Computed properties of Sn6SSeTe4 (Cm)

Sn6SSeTe4 was built from Pb6SSeTe4 (Cm; itself made from PbTe by substitution) by replacing Pb by Sn.

How was it computed?
Structure relaxed by HSE06 in our DFT code. Also run on that structure: mTASK (VASP) and r2SCAN+rVV10 (our DFT code). Relaxed separately: the machine-learned potential PET-MAD-S 1.6.

Computing times, on virtual CPUs of a shared AMD EPYC server
Method | k-points | One run
HSE06 (our DFT code) | 5×3×5 | 2.9 min on 6 CPUs
r2SCAN (our DFT code) | 5×3×5 | 2.6 min on 1 CPU
mTASK (VASP) | 5×3×5 | not given
r2SCAN+rVV10 (our DFT code) | 5×3×5 | 1.8 min on 4 CPUs
HISS+SOC (our DFT code) | 3×2×3 | 3.9 min on 8 CPUs
G0W0@r2SCAN (VASP) | 3×1×3 | not given
PET-MAD-S 1.6 | n/a | under 1 s on 1 CPU
One run is the wall time to compute the 12-atom cell from scratch, at fixed geometry with those k-points, plus any analysis of its bands, orbitals and charges, which differs between methods.

Spin-orbit coupling is left out of the properties listed below, though the crystal holds Te. The formation energy's elemental references include the S8 molecule. mTASK is a more strongly nonlocal form of the meta-GGA TASK, made for the gaps of low-dimensional materials.

Where are the atoms?
The crystal is monoclinic (Cm). Its primitive cell in POSCAR format:
Sn6SSeTe4
1.0
0 -4.3746 0
-8.9856 0 0.1932
2.4532 2.1873 -9.4577
S Se Te Sn
1 1 4 6
Direct
0.0114 0.4832 0.0227
0.6676 0.8149 0.3353
0.001 0.9912 0.002
0.3359 0.6605 0.6718
0.674 0.321 0.3479
0.3387 0.1611 0.6774
0.8216 0.9158 0.6432
0.1543 0.5983 0.3085
0.4971 0.7584 0.9942
0.5013 0.2894 0.0026
0.8335 0.4244 0.6669
0.1637 0.0818 0.3274

What does the calculation predict?
Property | Method and value
Band gap (eV) | HSE06 gives 0.30, mTASK gives 0.54, r2SCAN+rVV10 gives 0.20
Formation energy (eV/atom) | HSE06 gives −0.295, PET-MAD-S 1.6 gives −0.314
Volume per atom (Å³) | HSE06 gives 30.81, PET-MAD-S 1.6 gives 31.02
Bulk modulus (GPa) | PET-MAD-S 1.6 gives 29

In HSE06 the gap is direct.

What is known of its stability?
At 0 K, PET-MAD-S 1.6 finds no imaginary vibration in a supercell of 48 atoms.